Magnetic moments of Tb12Mn6Pb (Im-3)

The starting structure is that of Y12Ni6Pb (Im-3), with Y replaced by Tb, and Ni replaced by Mn.

Method
VASP relaxed the atoms and the lattice in PBE, with PBE PAW potentials (Mn_pv, Tb_3, Pb_d), a 520 eV cutoff, Gaussian smearing of 0.1 eV and 4×4×4 k-points along the computed cell's own vectors. The spins are collinear and spin–orbit coupling is left out, so no moment has an orbital part. An atom's moment is the part within a sphere round it, so the atoms' moments needn't add up to the cell's. In a test, such moments on V to Ni lay typically 0.2 to 0.4 μB from measured ordered moments. In a test, a search of spin orders like the one below ended with antiparallel spins for three in four known antiferromagnets, and with parallel ones for seven in eight ferromagnets.

Computing times, on virtual CPUs of a shared server
Method | k-points | Work | Runs | Total CPU time
PBE (VASP) | 4×4×4 | 1 cell of 19 atoms, relaxed | 4 | 3.6 h
A total includes any relaxation, mostly from another method's geometry, and further runs for band edges, spin states, other properties or references, whose cells and meshes can differ.

The 4f electrons of Tb are frozen in the core, as in Tb³⁺, so no computed moment includes theirs. By Hund's rules the free ion has 9 μB, from spin and orbit together, and a crystal's field can lower that. The PBE formation energy is against the pure elements, each relaxed by the same method, and has no fitted corrections. In a test on known compounds, such values lay typically 0.05 eV per atom from measured enthalpies, and over 0.18 in one case of ten.

Results
Net spin moment of the 19-atom cell, without the 4f electrons of Tb: PBE gives 8.79 μB
Formation energy: PBE gives 0.037 eV/atom
Volume: PBE gives 24.73 Å³ per atom

In PBE the state given has parallel spins, and no gap or one of under 0.1 eV. Its spins started with sizes of 4 μB on Mn. The crystal was first relaxed from a start with parallel spins, and two other patterns of signs were then tried at that geometry. The first state is the one given. The nearest other had antiparallel spins that don't cancel, with a net moment of 3.05 μB for this cell, and lay 12 meV per atom of Mn above it. An order that wasn't tried may lie lower. The relaxation kept the symmetry of the atoms and their starting spins. Any distortions of under 0.02 Å were then averaged out.

As the formation energy is positive, the crystal is unstable against its elements in this method.

Structure
The crystal is cubic (Im-3). Its 19-atom cell in POSCAR format:
Tb12Mn6Pb
1.0
-4.8974 4.8974 4.8974
4.8974 -4.8974 4.8974
4.8974 4.8974 -4.8974
Mn Tb Pb
6 12 1
Direct
0.8929 0.3929 0.5
0.3929 0.5 0.8929
0.6071 0.5 0.1071
0.1071 0.6071 0.5
0.5 0.8929 0.3929
0.5 0.1071 0.6071
0.4933 0.1972 0.2961
0.8028 0.2961 0.0988
0.0988 0.8028 0.2961
0.8028 0.7039 0.5067
0.1972 0.2961 0.4933
0.7039 0.5067 0.8028
0.9012 0.1972 0.7039
0.2961 0.0988 0.8028
0.7039 0.9012 0.1972
0.1972 0.7039 0.9012
0.2961 0.4933 0.1972
0.5067 0.8028 0.7039
0 0 0

Spin moments in μB, without the 4f electrons of Tb, in the same order of atoms:
PBE: 1.49 1.49 1.49 1.49 1.49 1.49 −0.04 −0.04 −0.04 −0.04 −0.04 −0.04 −0.04 −0.04 −0.04 −0.04 −0.04 −0.04 0.01